Relaxed structures: KCN5O2

Biaxial strain was applied to KCN5O2 in the (001) plane. Positive strain is tensile. The atoms and the rest of the lattice relaxed, so that the only stress is the imposed one.

KCN5O2 (Cc), -0.5% biaxial strain in the (001) plane, relaxed in HSE06 (VASP):
{"group": "Cc", "cell": {"a": 11.513, "b": 5.185, "c": 8.838, "beta": 94.39}, "sites": [["C", "4a", 0.2491, 0.2691, 0.7787], ["K", "4a", 0.4986, 0.4233, 0.4972], ["N", "4a", 0.1373, 0.305, 0.7361], ["N", "4a", 0.1381, 0.4893, 0.1482], ["N", "4a", 0.2462, 0.4083, 0.1395], ["N", "4a", 0.2908, 0.0665, 0.8768], ["N", "4a", 0.3188, 0.4418, 0.722], ["O", "4a", 0.2202, 0.0855, 0.4223], ["O", "4a", 0.3962, 0.0553, 0.9101]]}

KCN5O2 (Cc), -0.5% biaxial strain in the (001) plane, relaxed in PBEsol (VASP):
{"group": "Cc", "cell": {"a": 11.459, "b": 5.099, "c": 8.607, "beta": 94.03}, "sites": [["C", "4a", 0.2491, 0.2664, 0.7793], ["K", "4a", 0.4989, 0.4339, 0.4952], ["N", "4a", 0.1359, 0.3033, 0.7364], ["N", "4a", 0.1363, 0.4842, 0.1471], ["N", "4a", 0.2461, 0.3998, 0.1379], ["N", "4a", 0.2913, 0.0584, 0.8779], ["N", "4a", 0.3194, 0.4452, 0.7215], ["O", "4a", 0.2198, 0.0992, 0.4249], ["O", "4a", 0.3984, 0.0467, 0.9107]]}

KCN5O2 (Cc), -0.5% biaxial strain in the (001) plane, relaxed in r2SCAN (VASP):
{"group": "Cc", "cell": {"a": 11.443, "b": 4.997, "c": 8.675, "beta": 93.72}, "sites": [["C", "4a", 0.249, 0.2631, 0.779], ["K", "4a", 0.4988, 0.4485, 0.4958], ["N", "4a", 0.1358, 0.3005, 0.738], ["N", "4a", 0.1361, 0.4836, 0.1486], ["N", "4a", 0.2461, 0.3981, 0.138], ["N", "4a", 0.2913, 0.0518, 0.8769], ["N", "4a", 0.3194, 0.4443, 0.7207], ["O", "4a", 0.2202, 0.1077, 0.4257], ["O", "4a", 0.3985, 0.0388, 0.9081]]}

KCN5O2 (Cc), -1% biaxial strain in the (001) plane, relaxed in HSE06 (VASP):
{"group": "Cc", "cell": {"a": 11.455, "b": 5.159, "c": 8.871, "beta": 94.24}, "sites": [["C", "4a", 0.249, 0.2688, 0.7787], ["K", "4a", 0.4986, 0.4251, 0.4976], ["N", "4a", 0.1367, 0.3043, 0.7367], ["N", "4a", 0.1374, 0.4895, 0.1486], ["N", "4a", 0.2459, 0.408, 0.1393], ["N", "4a", 0.2912, 0.0659, 0.8766], ["N", "4a", 0.319, 0.4422, 0.7215], ["O", "4a", 0.2204, 0.0874, 0.4221], ["O", "4a", 0.3971, 0.0556, 0.9097]]}

KCN5O2 (Cc), -1% biaxial strain in the (001) plane, relaxed in PBEsol (VASP):
{"group": "Cc", "cell": {"a": 11.401, "b": 5.074, "c": 8.653, "beta": 93.84}, "sites": [["C", "4a", 0.249, 0.2661, 0.7793], ["K", "4a", 0.4988, 0.4352, 0.4956], ["N", "4a", 0.1353, 0.3024, 0.7369], ["N", "4a", 0.1355, 0.4848, 0.1476], ["N", "4a", 0.2458, 0.3994, 0.1378], ["N", "4a", 0.2917, 0.058, 0.8776], ["N", "4a", 0.3196, 0.4458, 0.7211], ["O", "4a", 0.2202, 0.1009, 0.4249], ["O", "4a", 0.3993, 0.0475, 0.9102]]}

KCN5O2 (Cc), -1% biaxial strain in the (001) plane, relaxed in r2SCAN (VASP):
{"group": "Cc", "cell": {"a": 11.386, "b": 4.972, "c": 8.711, "beta": 93.58}, "sites": [["C", "4a", 0.249, 0.2627, 0.779], ["K", "4a", 0.4987, 0.4494, 0.4961], ["N", "4a", 0.1352, 0.2994, 0.7381], ["N", "4a", 0.1355, 0.484, 0.1487], ["N", "4a", 0.2459, 0.3975, 0.138], ["N", "4a", 0.2917, 0.0511, 0.8768], ["N", "4a", 0.3196, 0.4449, 0.7206], ["O", "4a", 0.2204, 0.1097, 0.4256], ["O", "4a", 0.3993, 0.0392, 0.908]]}

KCN5O2 (Cc), -1.5% biaxial strain in the (001) plane, relaxed in HSE06 (VASP):
{"group": "Cc", "cell": {"a": 11.398, "b": 5.133, "c": 8.927, "beta": 93.98}, "sites": [["C", "4a", 0.249, 0.2686, 0.7787], ["K", "4a", 0.4987, 0.4257, 0.4981], ["N", "4a", 0.136, 0.3027, 0.7375], ["N", "4a", 0.1363, 0.4909, 0.1492], ["N", "4a", 0.2452, 0.4079, 0.1391], ["N", "4a", 0.2918, 0.0659, 0.8763], ["N", "4a", 0.3189, 0.443, 0.7209], ["O", "4a", 0.2212, 0.0891, 0.4221], ["O", "4a", 0.3981, 0.0574, 0.9091]]}

KCN5O2 (Cc), -1.5% biaxial strain in the (001) plane, relaxed in PBEsol (VASP):
{"group": "Cc", "cell": {"a": 11.345, "b": 5.048, "c": 8.693, "beta": 93.65}, "sites": [["C", "4a", 0.249, 0.2659, 0.7792], ["K", "4a", 0.4988, 0.4364, 0.496], ["N", "4a", 0.1346, 0.4854, 0.1481], ["N", "4a", 0.1347, 0.3013, 0.7375], ["N", "4a", 0.2453, 0.3988, 0.1377], ["N", "4a", 0.2922, 0.0577, 0.8774], ["N", "4a", 0.3196, 0.4468, 0.7207], ["O", "4a", 0.2207, 0.1028, 0.4248], ["O", "4a", 0.4003, 0.0484, 0.9096]]}

KCN5O2 (Cc), -1.5% biaxial strain in the (001) plane, relaxed in r2SCAN (VASP):
{"group": "Cc", "cell": {"a": 11.33, "b": 4.947, "c": 8.761, "beta": 93.38}, "sites": [["C", "4a", 0.2489, 0.2624, 0.779], ["K", "4a", 0.4987, 0.4501, 0.4968], ["N", "4a", 0.1346, 0.2983, 0.7386], ["N", "4a", 0.1346, 0.4848, 0.1492], ["N", "4a", 0.2455, 0.3973, 0.1379], ["N", "4a", 0.2921, 0.0506, 0.8765], ["N", "4a", 0.3197, 0.4455, 0.7202], ["O", "4a", 0.2208, 0.1115, 0.4255], ["O", "4a", 0.4002, 0.0398, 0.9072]]}

KCN5O2 (Cc), -1.5% biaxial strain in the (001) plane, other dimensions held, relaxed in HSE06 (VASP):
{"group": "Cc", "cell": {"a": 11.399, "b": 5.133, "c": 8.795, "beta": 94.59}, "sites": [["C", "4a", 0.249, 0.2679, 0.7786], ["K", "4a", 0.4986, 0.4305, 0.4981], ["N", "4a", 0.1361, 0.3043, 0.7355], ["N", "4a", 0.1369, 0.4876, 0.1475], ["N", "4a", 0.246, 0.4058, 0.1393], ["N", "4a", 0.2913, 0.063, 0.8769], ["N", "4a", 0.3194, 0.4426, 0.7222], ["O", "4a", 0.2202, 0.0909, 0.4222], ["O", "4a", 0.3978, 0.0517, 0.9105]]}

KCN5O2 (Cc), -1.5% biaxial strain in the (001) plane, other dimensions held, relaxed in PBEsol (VASP):
{"group": "Cc", "cell": {"a": 11.345, "b": 5.048, "c": 8.563, "beta": 94.2}, "sites": [["C", "4a", 0.249, 0.265, 0.7792], ["K", "4a", 0.4988, 0.4407, 0.4959], ["N", "4a", 0.1346, 0.3025, 0.7361], ["N", "4a", 0.1349, 0.4826, 0.1467], ["N", "4a", 0.2458, 0.3973, 0.1377], ["N", "4a", 0.2919, 0.0548, 0.8779], ["N", "4a", 0.32, 0.4459, 0.7215], ["O", "4a", 0.22, 0.1047, 0.4252], ["O", "4a", 0.4002, 0.0429, 0.9107]]}

KCN5O2 (Cc), -1.5% biaxial strain in the (001) plane, other dimensions held, relaxed in r2SCAN (VASP):
{"group": "Cc", "cell": {"a": 11.329, "b": 4.947, "c": 8.626, "beta": 93.85}, "sites": [["C", "4a", 0.2489, 0.262, 0.779], ["K", "4a", 0.4988, 0.4537, 0.4962], ["N", "4a", 0.1345, 0.3002, 0.7381], ["N", "4a", 0.1347, 0.4815, 0.1485], ["N", "4a", 0.2456, 0.3954, 0.1377], ["N", "4a", 0.292, 0.0484, 0.877], ["N", "4a", 0.3199, 0.4451, 0.7205], ["O", "4a", 0.2204, 0.113, 0.4261], ["O", "4a", 0.4003, 0.0354, 0.9079]]}
